Relaxed structures: MgCd2PAs

One point defect at a time was put into MgCd2PAs: Mg vacancy; Cd vacancy (next to 3 As, 3 Cd and 1 P); Cd interstitial. The perfect cell has 30 atoms. Its lattice was held, and the atoms relaxed.

A neutral Mg vacancy in MgCd2PAs (P3m1), 30-atom cell, spin-polarized, relaxed in PBEsol (VASP):
{"group": "P31m", "cell": {"a": 7.304, "c": 13.594}, "sites": [["As", "3c", 0, 0.3259, 0.6069], ["As", "3c", 0, 0.3383, 0.1065], ["Cd", "3c", 0, 0.3171, 0.8289], ["Cd", "3c", 0, 0.3379, 0.316], ["Cd", "3c", 0, 0.6565, 0.6908], ["Cd", "3c", 0, 0.6713, 0.1819], ["Mg", "1a", 0, 0, 0.4931], ["Mg", "2b", "1/3", "2/3", 0.4955], ["Mg", "2b", "1/3", "2/3", 0.9936], ["P", "3c", 0, 0.6515, 0.8889], ["P", "3c", 0, 0.6699, 0.3905]]}

A neutral Cd vacancy (next to 3 As, 3 Cd and 1 P) in MgCd2PAs (P3m1), 30-atom cell, spin-polarized, relaxed in PBEsol (VASP):
{"group": "P31m", "cell": {"a": 7.304, "c": 13.594}, "sites": [["As", "3c", 0, 0.6662, 0.6067], ["As", "3c", 0, 0.6915, 0.1111], ["Cd", "1a", 0, 0, 0.6873], ["Cd", "2b", "1/3", "2/3", 0.1819], ["Cd", "2b", "1/3", "2/3", 0.6889], ["Cd", "3c", 0, 0.668, 0.8236], ["Cd", "3c", 0, 0.6982, 0.3097], ["Mg", "3c", 0, 0.3462, 0.4861], ["Mg", "3c", 0, 0.3503, 0.0077], ["P", "1a", 0, 0, 0.4076], ["P", "1a", 0, 0, 0.8901], ["P", "2b", "1/3", "2/3", 0.3827], ["P", "2b", "1/3", "2/3", 0.8929]]}

A neutral Cd interstitial in MgCd2PAs (P3m1), 30-atom cell, relaxed in PBEsol (VASP):
31
Lattice="0 7.3044 0 -6.3258 -3.6522 0 0 0 13.5944" pbc="T T T"
Mg -3.733 1.921 0.003
Mg -0.203 3.111 0.003
Cd -5.585 -3.224 0.243
As -1.695 1.28 1.523
As -6.065 1.544 1.523
As -3.787 -2.186 1.719
Cd -4.068 0.227 2.677
Cd -1.837 3.668 2.677
Cd -6.149 -3.55 2.996
Cd -4.101 -2.368 4.51
Cd -6.304 1.23 4.514
Cd -2.087 1.23 4.514
P -4.215 0.032 5.419
P -2.08 3.638 5.419
P -6.312 -3.644 5.551
Mg -6.319 -1.184 6.798
Mg -2.113 -1.22 6.819
Mg -4.184 2.424 6.798
As -4.17 -2.408 8.216
As -6.308 1.145 8.212
As -2.162 1.269 8.212
Cd -0.016 -0.009 9.054
Cd -4.2 -0.024 9.344
Cd -2.121 3.679 9.344
Cd -2.244 1.27 11.026
Cd -0.023 4.726 11.026
Cd -4.357 -2.516 11.054
P -0.277 -0.16 11.694
P -4.314 -0.141 12.125
P -2.28 3.639 12.125
Mg -2.12 -1.224 13.408
